Relaxed structures: ZrCoAs

Biaxial strain was applied to ZrCoAs in the (001) plane. Positive strain is tensile. Indices refer to the conventional cell of the ordered crystal (F-43m). The atoms and the rest of the lattice relaxed, so that the only stress is the imposed one.

ZrCoAs (F-43m), relaxed in r2SCAN (VASP):
{"group": "F-43m", "cell": {"a": 5.803}, "sites": [["As", "4b", 0, 0, 0.5], ["Co", "4c", 0.25, 0.25, 0.25], ["Zr", "4a", 0, 0, 0]]}

ZrCoAs (F-43m), relaxed in LDA (GPAW):
{"group": "F-43m", "cell": {"a": 5.719}, "sites": [["As", "4b", 0, 0, 0.5], ["Co", "4d", 0.25, 0.25, 0.75], ["Zr", "4a", 0, 0, 0]]}

ZrCoAs (F-43m), relaxed in r2SCAN-L (VASP):
{"group": "F-43m", "cell": {"a": 5.825}, "sites": [["As", "4b", 0, 0, 0.5], ["Co", "4d", 0.25, 0.25, 0.75], ["Zr", "4a", 0, 0, 0]]}

ZrCoAs (F-43m), relaxed in SCAN0 (VASP):
{"group": "F-43m", "cell": {"a": 5.739}, "sites": [["As", "4b", 0, 0, 0.5], ["Co", "4c", 0.25, 0.25, 0.25], ["Zr", "4a", 0, 0, 0]]}

ZrCoAs (F-43m), relaxed in HSE06 (VASP):
{"group": "F-43m", "cell": {"a": 5.769}, "sites": [["As", "4b", 0, 0, 0.5], ["Co", "4d", 0.25, 0.25, 0.75], ["Zr", "4a", 0, 0, 0]]}

ZrCoAs (F-43m), -2.4% biaxial strain in the (001) plane, relaxed in r2SCAN (VASP):
{"group": "I-4m2", "cell": {"a": 4.005, "c": 5.902}, "sites": [["As", "2b", 0, 0, 0.5], ["Co", "2d", 0, 0.5, 0.75], ["Zr", "2a", 0, 0, 0]]}

ZrCoAs (F-43m), -2.4% biaxial strain in the (001) plane, relaxed in PBEsol (VASP):
{"group": "I-4m2", "cell": {"a": 3.982, "c": 5.871}, "sites": [["As", "2b", 0, 0, 0.5], ["Co", "2d", 0, 0.5, 0.75], ["Zr", "2a", 0, 0, 0]]}

ZrCoAs (F-43m), -2.4% biaxial strain in the (001) plane, relaxed in LDA (GPAW):
{"group": "I-4m2", "cell": {"a": 3.947, "c": 5.821}, "sites": [["As", "2b", 0, 0, 0.5], ["Co", "2d", 0, 0.5, 0.75], ["Zr", "2a", 0, 0, 0]]}

ZrCoAs (F-43m), -2.4% biaxial strain in the (001) plane, relaxed in r2SCAN-L (VASP):
{"group": "I-4m2", "cell": {"a": 4.02, "c": 5.929}, "sites": [["As", "2b", 0, 0, 0.5], ["Co", "2d", 0, 0.5, 0.75], ["Zr", "2a", 0, 0, 0]]}

ZrCoAs (F-43m), -2.4% biaxial strain in the (001) plane, relaxed in SCAN0 (VASP):
{"group": "I-4m2", "cell": {"a": 3.961, "c": 5.827}, "sites": [["As", "2b", 0, 0, 0.5], ["Co", "2d", 0, 0.5, 0.75], ["Zr", "2a", 0, 0, 0]]}

ZrCoAs (F-43m), -2.4% biaxial strain in the (001) plane, relaxed in HSE06 (VASP):
{"group": "I-4m2", "cell": {"a": 3.981, "c": 5.867}, "sites": [["As", "2b", 0, 0, 0.5], ["Co", "2d", 0, 0.5, 0.75], ["Zr", "2a", 0, 0, 0]]}

ZrCoAs (F-43m), -1.2% biaxial strain in the (001) plane, relaxed in r2SCAN (VASP):
{"group": "I-4m2", "cell": {"a": 4.055, "c": 5.851}, "sites": [["As", "2b", 0, 0, 0.5], ["Co", "2d", 0, 0.5, 0.75], ["Zr", "2a", 0, 0, 0]]}

ZrCoAs (F-43m), -1.2% biaxial strain in the (001) plane, relaxed in PBEsol (VASP):
{"group": "I-4m2", "cell": {"a": 4.031, "c": 5.818}, "sites": [["As", "2b", 0, 0, 0.5], ["Co", "2d", 0, 0.5, 0.75], ["Zr", "2a", 0, 0, 0]]}

ZrCoAs (F-43m), -1.2% biaxial strain in the (001) plane, relaxed in LDA (GPAW):
{"group": "I-4m2", "cell": {"a": 3.996, "c": 5.768}, "sites": [["As", "2b", 0, 0, 0.5], ["Co", "2d", 0, 0.5, 0.75], ["Zr", "2a", 0, 0, 0]]}

ZrCoAs (F-43m), -1.2% biaxial strain in the (001) plane, relaxed in r2SCAN-L (VASP):
{"group": "I-4m2", "cell": {"a": 4.069, "c": 5.875}, "sites": [["As", "2b", 0, 0, 0.5], ["Co", "2d", 0, 0.5, 0.75], ["Zr", "2a", 0, 0, 0]]}

ZrCoAs (F-43m), -1.2% biaxial strain in the (001) plane, relaxed in SCAN0 (VASP):
{"group": "I-4m2", "cell": {"a": 4.01, "c": 5.78}, "sites": [["As", "2b", 0, 0, 0.5], ["Co", "2d", 0, 0.5, 0.75], ["Zr", "2a", 0, 0, 0]]}

ZrCoAs (F-43m), -1.2% biaxial strain in the (001) plane, relaxed in HSE06 (VASP):
{"group": "I-4m2", "cell": {"a": 4.03, "c": 5.816}, "sites": [["As", "2b", 0, 0, 0.5], ["Co", "2d", 0, 0.5, 0.75], ["Zr", "2a", 0, 0, 0]]}

ZrCoAs (F-43m), +1.2% biaxial strain in the (001) plane, relaxed in r2SCAN (VASP):
{"group": "I-4m2", "cell": {"a": 4.153, "c": 5.76}, "sites": [["As", "2b", 0, 0, 0.5], ["Co", "2d", 0, 0.5, 0.75], ["Zr", "2a", 0, 0, 0]]}

ZrCoAs (F-43m), +1.2% biaxial strain in the (001) plane, relaxed in PBEsol (VASP):
{"group": "I-4m2", "cell": {"a": 4.129, "c": 5.724}, "sites": [["As", "2b", 0, 0, 0.5], ["Co", "2d", 0, 0.5, 0.75], ["Zr", "2a", 0, 0, 0]]}

ZrCoAs (F-43m), +1.2% biaxial strain in the (001) plane, relaxed in LDA (GPAW):
{"group": "I-4m2", "cell": {"a": 4.093, "c": 5.674}, "sites": [["As", "2b", 0, 0, 0.5], ["Co", "2d", 0, 0.5, 0.75], ["Zr", "2a", 0, 0, 0]]}

ZrCoAs (F-43m), +1.2% biaxial strain in the (001) plane, relaxed in r2SCAN-L (VASP):
{"group": "I-4m2", "cell": {"a": 4.168, "c": 5.779}, "sites": [["As", "2b", 0, 0, 0.5], ["Co", "2c", 0, 0.5, 0.25], ["Zr", "2a", 0, 0, 0]]}

ZrCoAs (F-43m), +1.2% biaxial strain in the (001) plane, relaxed in SCAN0 (VASP):
{"group": "I-4m2", "cell": {"a": 4.107, "c": 5.697}, "sites": [["As", "2b", 0, 0, 0.5], ["Co", "2d", 0, 0.5, 0.75], ["Zr", "2a", 0, 0, 0]]}

ZrCoAs (F-43m), +1.2% biaxial strain in the (001) plane, relaxed in HSE06 (VASP):
{"group": "I-4m2", "cell": {"a": 4.128, "c": 5.725}, "sites": [["As", "2b", 0, 0, 0.5], ["Co", "2d", 0, 0.5, 0.75], ["Zr", "2a", 0, 0, 0]]}

ZrCoAs (F-43m), +2.4% biaxial strain in the (001) plane, relaxed in r2SCAN (VASP):
{"group": "I-4m2", "cell": {"a": 4.202, "c": 5.72}, "sites": [["As", "2b", 0, 0, 0.5], ["Co", "2c", 0, 0.5, 0.25], ["Zr", "2a", 0, 0, 0]]}

ZrCoAs (F-43m), +2.4% biaxial strain in the (001) plane, relaxed in PBEsol (VASP):
{"group": "I-4m2", "cell": {"a": 4.177, "c": 5.682}, "sites": [["As", "2b", 0, 0, 0.5], ["Co", "2d", 0, 0.5, 0.75], ["Zr", "2a", 0, 0, 0]]}

ZrCoAs (F-43m), +2.4% biaxial strain in the (001) plane, relaxed in LDA (GPAW):
{"group": "I-4m2", "cell": {"a": 4.141, "c": 5.633}, "sites": [["As", "2b", 0, 0, 0.5], ["Co", "2c", 0, 0.5, 0.25], ["Zr", "2a", 0, 0, 0]]}

ZrCoAs (F-43m), +2.4% biaxial strain in the (001) plane, relaxed in r2SCAN-L (VASP):
{"group": "I-4m2", "cell": {"a": 4.218, "c": 5.737}, "sites": [["As", "2b", 0, 0, 0.5], ["Co", "2d", 0, 0.5, 0.75], ["Zr", "2a", 0, 0, 0]]}

ZrCoAs (F-43m), +2.4% biaxial strain in the (001) plane, relaxed in SCAN0 (VASP):
{"group": "I-4m2", "cell": {"a": 4.156, "c": 5.658}, "sites": [["As", "2b", 0, 0, 0.5], ["Co", "2d", 0, 0.5, 0.75], ["Zr", "2a", 0, 0, 0]]}

ZrCoAs (F-43m), +2.4% biaxial strain in the (001) plane, relaxed in HSE06 (VASP):
{"group": "I-4m2", "cell": {"a": 4.177, "c": 5.684}, "sites": [["As", "2b", 0, 0, 0.5], ["Co", "2d", 0, 0.5, 0.75], ["Zr", "2a", 0, 0, 0]]}

ZrCoAs (F-43m), +2.4% biaxial strain in the (001) plane, other dimensions held, relaxed in r2SCAN (VASP):
{"group": "I-4m2", "cell": {"a": 4.202, "c": 5.804}, "sites": [["As", "2b", 0, 0, 0.5], ["Co", "2c", 0, 0.5, 0.25], ["Zr", "2a", 0, 0, 0]]}

ZrCoAs (F-43m), +2.4% biaxial strain in the (001) plane, other dimensions held, relaxed in PBEsol (VASP):
{"group": "I-4m2", "cell": {"a": 4.177, "c": 5.769}, "sites": [["As", "2b", 0, 0, 0.5], ["Co", "2d", 0, 0.5, 0.75], ["Zr", "2a", 0, 0, 0]]}

ZrCoAs (F-43m), +2.4% biaxial strain in the (001) plane, other dimensions held, relaxed in LDA (GPAW):
{"group": "I-4m2", "cell": {"a": 4.141, "c": 5.719}, "sites": [["As", "2b", 0, 0, 0.5], ["Co", "2c", 0, 0.5, 0.25], ["Zr", "2a", 0, 0, 0]]}

ZrCoAs (F-43m), +2.4% biaxial strain in the (001) plane, other dimensions held, relaxed in r2SCAN-L (VASP):
{"group": "I-4m2", "cell": {"a": 4.218, "c": 5.825}, "sites": [["As", "2b", 0, 0, 0.5], ["Co", "2d", 0, 0.5, 0.75], ["Zr", "2a", 0, 0, 0]]}

ZrCoAs (F-43m), +2.4% biaxial strain in the (001) plane, other dimensions held, relaxed in SCAN0 (VASP):
{"group": "I-4m2", "cell": {"a": 4.156, "c": 5.739}, "sites": [["As", "2b", 0, 0, 0.5], ["Co", "2d", 0, 0.5, 0.75], ["Zr", "2a", 0, 0, 0]]}

ZrCoAs (F-43m), +2.4% biaxial strain in the (001) plane, other dimensions held, relaxed in HSE06 (VASP):
{"group": "I-4m2", "cell": {"a": 4.177, "c": 5.769}, "sites": [["As", "2b", 0, 0, 0.5], ["Co", "2d", 0, 0.5, 0.75], ["Zr", "2a", 0, 0, 0]]}
